Magnetic moments of Mn5Al2B2C (R-3m)

The starting structure is that of Ti5Al2C3 (R-3m), with Ti replaced by Mn, and the C on one of its sites replaced by B.

VASP relaxed the atoms and the lattice in PBE, with PBE PAW potentials (B, C, Al, Mn_pv), a 520 eV cutoff, Gaussian smearing of 0.1 eV and 10×10×10 k-points along the computed cell's own vectors. The spins are collinear and spin–orbit coupling is left out, so no moment has an orbital part. An atom's moment is the part within a sphere round it, so the atoms' moments needn't add up to the cell's. In a test, such moments on V to Ni lay typically 0.2 to 0.4 μB from measured ordered moments. In a test, a search of spin orders like the one below ended with antiparallel spins for three in four known antiferromagnets, and with parallel ones for seven in eight ferromagnets.

Computing times, on virtual CPUs of a shared Intel Xeon server
Method | k-points | Work | Runs | Total CPU time
PBE (VASP) | 10×10×10 | 1 cell of 10 atoms, relaxed | 6 | 16 h
A total includes any relaxation, mostly from another method's geometry, and further runs for band edges, spin states, other properties or references, whose cells and meshes can differ.

The PBE formation energy is against the pure elements, each relaxed by the same method, and has no fitted corrections. In a test on known compounds, such values lay typically 0.05 eV per atom from measured enthalpies, and over 0.18 in one case of ten. It doesn't show whether the crystal is stable against other compounds.

The crystal is trigonal (R-3m). Its 10-atom cell in POSCAR format:
Mn5Al2B2C
1.0
-2.8908 0 0
1.4454 -2.5035 0
1.4454 0.8345 14.8993
B C Al Mn
2 1 2 5
Direct
0.7222 0.8611 0.5833
0.2778 0.1389 0.4167
0 0 0
0.1946 0.5973 0.7919
0.8054 0.4027 0.2081
0 0.5 0.5
0.5617 0.7808 0.3425
0.38 0.69 0.07
0.62 0.31 0.93
0.4383 0.2192 0.6575

Spin moments in μB, in the same order of atoms:
PBE: −0.17 −0.17 −0.13 −0.05 −0.05 1.93 1.90 1.94 1.94 1.90

Net spin moment of the 10-atom cell: PBE gives 8.82 μB
Formation energy: PBE gives −0.168 eV/atom
Volume: PBE gives 10.78 Å³ per atom

In PBE the state given has parallel spins, and no gap or one of under 0.1 eV. Its spins started with sizes of 4 μB on Mn. The crystal was first relaxed from a start with parallel spins, and two other patterns of signs were then tried at that geometry. The first state is the one given. The nearest other had antiparallel spins that cancel, and lay 16 meV per atom of Mn above it. An order that wasn't tried may lie lower. The relaxation kept the symmetry of the atoms and their starting spins. Any distortions of under 0.02 Å were then averaged out.